Relaxed structures: Ga2PCl

In Ga2PCl, every Cl atom was replaced by Br or I. Each began in the structure of Ga2PCl, and the atoms and the lattice relaxed within its symmetry.

Ga2PCl (P3m1), unstable to distortion according to a learned potential, relaxed in LDA (SIESTA):
{"group": "P3m1", "cell": {"a": 3.824, "c": 31.355}, "sites": [["Cl", "1a", 0, 0, 0.6291], ["Cl", "1a", 0, 0, 0.8348], ["Cl", "1c", "2/3", "1/3", 0.1253], ["Cl", "1c", "2/3", "1/3", 0.9198], ["Ga", "1a", 0, 0, 0.0787], ["Ga", "1a", 0, 0, 0.4317], ["Ga", "1a", 0, 0, 0.5162], ["Ga", "1a", 0, 0, 0.9662], ["Ga", "1b", "1/3", "2/3", 0.2332], ["Ga", "1b", "1/3", "2/3", 0.3175], ["Ga", "1c", "2/3", "1/3", 0.6756], ["Ga", "1c", "2/3", "1/3", 0.7884], ["P", "1a", 0, 0, 0.2139], ["P", "1a", 0, 0, 0.3401], ["P", "1b", "1/3", "2/3", 0.4092], ["P", "1b", "1/3", "2/3", 0.5354]]}

Ga2PBr (P3m1), unstable to distortion according to a learned potential, relaxed in LDA (SIESTA):
{"group": "P3m1", "cell": {"a": 3.846, "c": 32.439}, "sites": [["Br", "1a", 0, 0, 0.6218], ["Br", "1a", 0, 0, 0.8318], ["Br", "1c", "2/3", "1/3", 0.1324], ["Br", "1c", "2/3", "1/3", 0.9221], ["Ga", "1a", 0, 0, 0.0818], ["Ga", "1a", 0, 0, 0.4289], ["Ga", "1a", 0, 0, 0.5105], ["Ga", "1a", 0, 0, 0.9726], ["Ga", "1b", "1/3", "2/3", 0.2392], ["Ga", "1b", "1/3", "2/3", 0.3208], ["Ga", "1c", "2/3", "1/3", 0.6722], ["Ga", "1c", "2/3", "1/3", 0.7813], ["P", "1a", 0, 0, 0.2208], ["P", "1a", 0, 0, 0.3417], ["P", "1b", "1/3", "2/3", 0.4081], ["P", "1b", "1/3", "2/3", 0.5289]]}

Ga2PI (P3m1), unstable to distortion according to a learned potential, relaxed in rev-vdW-DF2 (VASP):
{"group": "P3m1", "cell": {"a": 3.933, "c": 36.884}, "sites": [["Ga", "1a", 0, 0, 0.0789], ["Ga", "1a", 0, 0, 0.4015], ["Ga", "1a", 0, 0, 0.5174], ["Ga", "1a", 0, 0, 0.9753], ["Ga", "1b", "1/3", "2/3", 0.2322], ["Ga", "1b", "1/3", "2/3", 0.3479], ["Ga", "1c", "2/3", "1/3", 0.6754], ["Ga", "1c", "2/3", "1/3", 0.779], ["I", "1a", 0, 0, 0.6246], ["I", "1a", 0, 0, 0.83], ["I", "1c", "2/3", "1/3", 0.1298], ["I", "1c", "2/3", "1/3", 0.9243], ["P", "1a", 0, 0, 0.2202], ["P", "1a", 0, 0, 0.3287], ["P", "1b", "1/3", "2/3", 0.4206], ["P", "1b", "1/3", "2/3", 0.5291]]}

Ga2PI (P3m1), unstable to distortion according to a learned potential, relaxed in LDA (SIESTA):
{"group": "P3m1", "cell": {"a": 3.877, "c": 35.2}, "sites": [["Ga", "1a", 0, 0, 0.0772], ["Ga", "1a", 0, 0, 0.4016], ["Ga", "1a", 0, 0, 0.5167], ["Ga", "1a", 0, 0, 0.9769], ["Ga", "1b", "1/3", "2/3", 0.2331], ["Ga", "1b", "1/3", "2/3", 0.3478], ["Ga", "1c", "2/3", "1/3", 0.677], ["Ga", "1c", "2/3", "1/3", 0.7775], ["I", "1a", 0, 0, 0.6244], ["I", "1a", 0, 0, 0.8303], ["I", "1c", "2/3", "1/3", 0.13], ["I", "1c", "2/3", "1/3", 0.924], ["P", "1a", 0, 0, 0.2192], ["P", "1a", 0, 0, 0.3268], ["P", "1b", "1/3", "2/3", 0.4225], ["P", "1b", "1/3", "2/3", 0.5301]]}

Ga2PBr (P3m1), held on the lattice of Ga2PCl, relaxed in rev-vdW-DF2 (VASP):
{"group": "P3m1", "cell": {"a": 3.88, "c": 33.024}, "sites": [["Br", "1a", 0, 0, 0.6223], ["Br", "1a", 0, 0, 0.8313], ["Br", "1c", "2/3", "1/3", 0.1318], ["Br", "1c", "2/3", "1/3", 0.9229], ["Ga", "1a", 0, 0, 0.0817], ["Ga", "1a", 0, 0, 0.428], ["Ga", "1a", 0, 0, 0.5108], ["Ga", "1a", 0, 0, 0.9729], ["Ga", "1b", "1/3", "2/3", 0.2389], ["Ga", "1b", "1/3", "2/3", 0.3216], ["Ga", "1c", "2/3", "1/3", 0.6723], ["Ga", "1c", "2/3", "1/3", 0.7813], ["P", "1a", 0, 0, 0.2213], ["P", "1a", 0, 0, 0.3412], ["P", "1b", "1/3", "2/3", 0.4084], ["P", "1b", "1/3", "2/3", 0.5284]]}

Ga2PBr (P3m1), held on the lattice of Ga2PCl, relaxed in LDA (SIESTA):
{"group": "P3m1", "cell": {"a": 3.824, "c": 31.343}, "sites": [["Br", "1a", 0, 0, 0.6232], ["Br", "1a", 0, 0, 0.8328], ["Br", "1c", "2/3", "1/3", 0.131], ["Br", "1c", "2/3", "1/3", 0.9213], ["Ga", "1a", 0, 0, 0.0787], ["Ga", "1a", 0, 0, 0.4306], ["Ga", "1a", 0, 0, 0.5135], ["Ga", "1a", 0, 0, 0.9733], ["Ga", "1b", "1/3", "2/3", 0.2363], ["Ga", "1b", "1/3", "2/3", 0.319], ["Ga", "1c", "2/3", "1/3", 0.6751], ["Ga", "1c", "2/3", "1/3", 0.7808], ["P", "1a", 0, 0, 0.2169], ["P", "1a", 0, 0, 0.3411], ["P", "1b", "1/3", "2/3", 0.4086], ["P", "1b", "1/3", "2/3", 0.5328]]}
